HfWN (Cm)

The starting structure is that of Ta2N (P-31m), with Ta replaced by equal parts of Hf and W in one ordered arrangement.

Method
PBE: plane-wave DFT (VASP), gave the structure
PET-MAD-S 1.6: machine-learned potential, relaxed for itself

Computing times, on virtual CPUs of a shared server
Method | k-points | One run
PBE (VASP) | 7×7×6 | 3.4 min on 4 CPUs
r2SCAN+rVV10 (VASP) | 7×7×6 | 5.8 min on 12 CPUs
PET-MAD-S 1.6 | n/a | under 1 s on 1 CPU
One run is the wall time to compute the 9-atom cell from scratch, at fixed geometry with those k-points, plus any analysis of its bands, orbitals and charges, which differs between methods.

The density of states is a broadened average over interpolated bands, and can be 20% or more from the value at the Fermi level itself. The k-mesh alone can make changes of about 3% in the density of states, so its trend here is hardly resolved.

Structure
data_HfWN
_symmetry_space_group_name_H-M 'Cm'
_symmetry_Int_Tables_number 8
_cell_length_a 5.337
_cell_length_b 9.217
_cell_length_c 4.986
_cell_angle_alpha 90
_cell_angle_beta 90.01
_cell_angle_gamma 90
loop_
_atom_site_label
_atom_site_fract_x
_atom_site_fract_y
_atom_site_fract_z
N1 0.4973 0.1656 0.5065
N2 0.0091 0 0.9903
Hf1 0.6557 0 0.7644
Hf2 0.3373 0.329 0.2438
W1 0.1697 0.1616 0.7489
W2 0.3266 0 0.2468

Properties
Property | Method and value
Formation energy (eV/atom) | PBE gives −0.779, PET-MAD-S 1.6 gives −0.862
Volume per atom (Å³) | PBE gives 13.63, PET-MAD-S 1.6 gives 13.42
Bulk modulus (GPa) | PET-MAD-S 1.6 gives 264
Density of states at E_F (states/eV per atom) | PBE gives 0.33

It has no band gap in PBE, and the states at the Fermi level are mainly W d and Hf d.

Stability
At 0 K, PET-MAD-S 1.6 finds no imaginary vibration in a supercell of 72 atoms.